Pb2CdO2ICl (Cm)

This crystal was modelled from Pb2CdO2Cl2 (C2/m) by replacing 50% of the Cl by I in an ordered pattern.

Our DFT code relaxed the cell in r2SCAN+rVV10, with our DFT code's soft PAW datasets, plane waves to 500 eV, Gaussian smearing of 0.02 eV. That geometry also served for the hybrid HSE06 (our DFT code). A copy was also relaxed with rVV10 (our DFT code).

Computing times, on virtual CPUs of a shared AMD EPYC server
Method | k-points | One run
r2SCAN+rVV10 (our DFT code) | 7×7×7 | 2.3 min on 1 CPU
r2SCAN+rVV10 (VASP) | 7×7×7 | not given
rVV10 (our DFT code) | 7×7×7 | 1.8 min on 1 CPU
r2SCAN+rVV10 (our DFT code, second run) | 7×7×7 | 2.9 min on 2 CPUs
HSE06 (our DFT code) | 4×4×4 | 67 s on 2 CPUs
DD-RSH-CAM (our DFT code) | 4×4×4 | 1.7 min on 2 CPUs
One run is the wall time to compute the 7-atom cell from scratch, at fixed geometry with those k-points, plus any analysis of its bands, orbitals and charges, which differs between methods. One run of DD-RSH-CAM (our DFT code) leaves out the run for its permittivity.

Spin-orbit coupling is left out of the properties listed below, though the crystal holds I and Pb. The formation energy's elemental references include the I2 molecule.

data_Pb2CdO2ICl
_symmetry_space_group_name_H-M 'Cm'
_symmetry_Int_Tables_number 8
_cell_length_a 12.411
_cell_length_b 3.921
_cell_length_c 8.167
_cell_angle_alpha 90
_cell_angle_beta 123.66
_cell_angle_gamma 90
loop_
_atom_site_label
_atom_site_fract_x
_atom_site_fract_y
_atom_site_fract_z
O1 0.8042 0 0.9309
O2 0.1917 0 0.0588
I1 0.5781 0 0.3226
Cl1 0.4352 0 0.7125
Cd1 0.9938 0 0.9794
Pb1 0.8122 0 0.2212
Pb2 0.1848 0 0.7747

At 0 K, r2SCAN+rVV10 finds no imaginary vibration at the zone centre. Its r2SCAN+rVV10 energy of mixing from Pb2CdO2Cl2 and Pb2CdO2I2 in the C2/m structure is +12 meV/atom.

Property | Method and value
Band gap (eV) | r2SCAN+rVV10 gives 2.43, HSE06 gives 2.95, rVV10 gives 2.05
Formation energy (eV/atom) | r2SCAN+rVV10 gives −1.318, rVV10 gives −1.262
Volume per atom (Å³) | r2SCAN+rVV10 gives 23.62, rVV10 gives 24.50
Bulk modulus (GPa) | rVV10 gives 31

In r2SCAN+rVV10 the gap is indirect; the conduction edge is mainly Pb p.